Relaxed structures: Mg2ZnO3

In Mg2ZnO3, a fraction x of the Mg atoms was replaced by Cd. Every composition used one cell of 12 atoms with 4 of these sites, and the atoms and the lattice relaxed.

Mg3CdZn2O6 (Cm), relaxed in PBEsol (VASP):
{"group": "Cm", "cell": {"a": 9.655, "b": 4.36, "c": 6.113, "beta": 107.92}, "sites": [["Cd", "2a", 0.3308, 0.5, 0.9134], ["Mg", "2a", 0.0003, 0.5, 0.7459], ["Mg", "2a", 0.1658, 0, 0.0881], ["Mg", "2a", 0.4995, 0, 0.254], ["O", "2a", 0.0063, 0, 0.2643], ["O", "2a", 0.0134, 0, 0.7479], ["O", "2a", 0.1529, 0.5, 0.0868], ["O", "2a", 0.1587, 0.5, 0.5647], ["O", "2a", 0.3353, 0, 0.4171], ["O", "2a", 0.3367, 0, 0.9246], ["Zn", "2a", 0.1674, 0, 0.5782], ["Zn", "2a", 0.333, 0.5, 0.4151]]}
